Computed properties of TiNb2TaC4 (P2/m)

The starting structure is that of TaC (Fm-3m), with 1/2 of the Ta replaced by Nb and 1/4 of the Ta replaced by Ti in one ordered arrangement.

Method
PBE: plane-wave DFT (GPAW), gave the structure
PET-OMat-S: machine-learned potential, relaxed for itself

Computing times, on virtual CPUs of a shared server
Method | k-points | One run
PBE (GPAW) | 7×12×7 | 97 s on 8 CPUs
PET-OMat-S | n/a | under 1 s on 1 CPU
One run is the wall time to compute the 8-atom cell from scratch, at fixed geometry with those k-points, plus any analysis of its bands, orbitals and charges, which differs between methods.

The density of states is a broadened average over interpolated bands, and can be 20% or more from the value at the Fermi level itself. The formation energy's elemental references include diamond-cubic C.

Properties
Property | Method and value
Formation energy (eV/atom) | PBE gives −0.734, PET-OMat-S gives −0.673
Volume per atom (Å³) | PBE gives 10.98, PET-OMat-S gives 11.09
Bulk modulus (GPa) | PET-OMat-S gives 284
Density of states at E_F (states/eV per atom) | PBE gives 0.35

It has no band gap in PBE.

Stability
At 0 K, PET-OMat-S finds no imaginary vibration in a supercell of 64 atoms.

Structure
The crystal is monoclinic (P2/m). Its primitive cell in POSCAR format:
TiNb2TaC4
1.0
0 -1.8129 5.1295
3.1429 0 0
0 5.451 -0.0002
C Ti Nb Ta
4 1 2 1
Direct
0.7509 0 0.2464
0.2491 0 0.7536
0.2469 0.5 0.2455
0.7531 0.5 0.7545
0 0 0
0.5 0 0.5
0 0.5 0.5
0.5 0.5 0